Cubic CuSnBi from first principles

This crystal was built from AgSnBi (F-43m) by replacing Ag by Cu.

How was it computed?
The geometry is from PBEsol (VASP, 500 eV cutoff) under symmetry constraints. Values from the machine-learned potential PET-OMAD-S follow a separate relaxation.

Computing times, on virtual CPUs of a shared Intel Xeon server
Method | k-points | One run
PBEsol (VASP) | 10×10×10 | 33 s on 1 CPU
r2SCAN (VASP) | 10×10×10 | 3.9 min on 1 CPU
OFR2 (VASP) | 10×10×10 | 1.7 min on 1 CPU
HSE06 (VASP) | 10×10×10 | 5.4 min on 16 CPUs
sX-LDA (VASP) | 6×6×6 | 8.3 min on 16 CPUs
PET-OMAD-S | n/a | under 1 s on 1 CPU
One run is the wall time to compute the 3-atom cell from scratch, at fixed geometry with those k-points, plus any analysis of its bands, orbitals and charges, which differs between methods. HSE06 (VASP) takes its exact exchange from every second k-point along each axis.

The thermal expansion is from quasi-harmonic theory to first order, for the perfect crystal. Against 74 measured crystals, r2SCAN's mean coefficient was typically 10% off, and one time in ten 30% or more. PBEsol's was no worse, at 9% and 21%. The phonons were computed in supercells, with k-meshes of their own. The heat capacity is that of harmonic phonons and any free electrons at the static lattice, with the work of expansion. Against 65 measured crystals, the heat capacity in r2SCAN or PBEsol was typically 1.5% off, and one time in ten 5% or more.

Where are the atoms?
data_CuSnBi
_symmetry_space_group_name_H-M 'F-43m'
_symmetry_Int_Tables_number 216
_cell_length_a 6.576
_cell_length_b 6.576
_cell_length_c 6.576
_cell_angle_alpha 90
_cell_angle_beta 90
_cell_angle_gamma 90
loop_
_atom_site_label
_atom_site_fract_x
_atom_site_fract_y
_atom_site_fract_z
Cu1 0 0 0
Sn1 0.25 0.25 0.25
Bi1 0.25 0.25 0.75

What does the calculation predict?
Formation energy (eV/atom): PBEsol gives 0.066, PET-OMAD-S gives 0.073
Volume per atom (Å³): PBEsol gives 23.70, PET-OMAD-S gives 23.74
Mean linear thermal expansion coefficient at 300 K (10⁻⁶/K): PBEsol gives 18.6
Heat capacity at constant pressure at 300 K (J/(K·mol of atoms)): PBEsol gives 25.5

It has no band gap in PBEsol. It has none in HSE06 either.

What is known of its stability?
At 0 K, PBEsol finds no imaginary vibration at the zone centre, though PET-OMAD-S finds almost no stiffness against one strain. In PBEsol it is unstable against its elements.